Relaxed structures: W6Ag

Films of W6Ag were cut with (001), (100) or (110) faces. Each has the bulk's composition, and bare surfaces. Indices refer to the conventional cell of the ordered crystal (C2/m). On the cubic axes of the simpler crystal in which Ag and W aren't told apart, (001) is of the type {411}, (100) is of the type {332} and (110) is of the type {521}. The in-plane lattice was held at the bulk's, and all atoms relaxed.

W6Ag (C2/m), relaxed in PBEsol:
{"group": "C2/m", "cell": {"a": 9.438, "b": 4.477, "c": 5.27, "beta": 95.78}, "sites": [["Ag", "2b", 0, 0.5, 0], ["W", "4i", 0.0767, 0, 0.2923], ["W", "4i", 0.1432, 0.5, 0.5617], ["W", "4i", 0.2061, 0, 0.8608]]}

The (001) surface of W6Ag (C2/m), 10.5 Å film, relaxed in r2SCAN:
14
Lattice="5.2511 0.0017 0 -1.9279 4.064 0 0 0 22.8387" pbc="T T F"
W 0.107 2.54 6.627
W 2.193 3.529 7.337
W 1.315 0.624 7.983
Ag 3.735 1.772 8.759
W 0.969 2.949 9.563
W 0.023 0.011 10.314
W 2.376 1.127 11.109
W -0.501 2.252 11.729
W 1.853 3.368 12.524
W 0.907 0.43 13.276
Ag 3.392 1.609 14.08
W 0.56 2.755 14.855
W 3.006 3.915 15.502
W 1.769 0.839 16.211

The (001) surface of W6Ag (C2/m), 10.5 Å film, relaxed in PBEsol:
14
Lattice="5.2231 0 0 -1.9189 4.0451 0 0 0 22.8387" pbc="T T F"
W 0.091 2.521 6.691
W 2.242 3.541 7.335
W 1.317 0.625 8.017
Ag 3.702 1.756 8.798
W 0.972 2.939 9.552
W 0.029 0.014 10.322
W 2.362 1.12 11.115
W -0.497 2.242 11.724
W 1.835 3.348 12.517
W 0.892 0.423 13.286
Ag 3.386 1.606 14.041
W 0.548 2.738 14.822
W 2.927 3.866 15.503
W 1.774 0.842 16.148

The (100) surface of W6Ag (C2/m), 9.4 Å film, relaxed in r2SCAN:
14
Lattice="4.4981 0 0 0 5.2955 0 0 0 21.5656" pbc="T T F"
W 2.249 0.724 6.675
W 0 2.005 7.269
W 2.249 3.31 7.858
Ag 0 4.733 7.97
W 2.249 0.945 9.114
W 0 2.413 9.794
W 2.249 3.883 10.457
W 0 5.274 11.109
W 2.249 1.449 11.772
W 0 2.916 12.451
Ag 2.249 4.424 13.595
W 0 0.552 13.708
W 2.249 1.857 14.297
W 0 3.137 14.891

The (100) surface of W6Ag (C2/m), 9.4 Å film, relaxed in PBEsol:
14
Lattice="4.4772 0 0 0 5.2696 0 0 0 21.5656" pbc="T T F"
W 2.239 0.701 6.699
W 0 1.993 7.276
W 2.239 3.288 7.877
Ag 0 4.703 7.963
W 2.239 0.926 9.128
W 0 2.404 9.797
W 2.239 3.862 10.474
W 0 5.25 11.092
W 2.239 1.438 11.769
W 0 2.916 12.438
Ag 2.239 4.409 13.602
W 0 0.555 13.689
W 2.239 1.85 14.289
W 0 3.142 14.867

The (110) surface of W6Ag (C2/m), 8.1 Å film, relaxed in r2SCAN:
14
Lattice="5.2955 -0.004 0 -0.482 5.229 0 0 0 20.4624" pbc="T T F"
W 1.73 0.781 6.679
W 4.378 1.561 7.163
W 2.149 2.993 7.672
Ag 4.814 4.171 7.873
W 2.895 0.237 8.838
W 0.468 1.464 9.316
W 3.389 2.677 9.907
W 0.945 3.903 10.555
W 3.866 5.116 11.146
W 1.921 1.114 11.625
Ag 4.816 2.405 12.59
W 2.186 3.586 12.791
W -0.043 5.019 13.299
W 3.086 0.57 13.783

The (110) surface of W6Ag (C2/m), 8.1 Å film, relaxed in PBEsol:
14
Lattice="5.2696 0.0001 0 -0.4756 5.2014 0 0 0 20.4624" pbc="T T F"
W 1.717 0.769 6.705
W 4.352 1.55 7.173
W 2.13 2.987 7.681
Ag 4.779 4.146 7.873
W 2.888 0.229 8.855
W 0.473 1.451 9.313
W 3.382 2.666 9.913
W 0.936 3.883 10.55
W 3.846 5.098 11.149
W 1.905 1.118 11.607
Ag 4.809 2.403 12.589
W 2.189 3.562 12.781
W -0.034 4.999 13.289
W 3.077 0.579 13.757
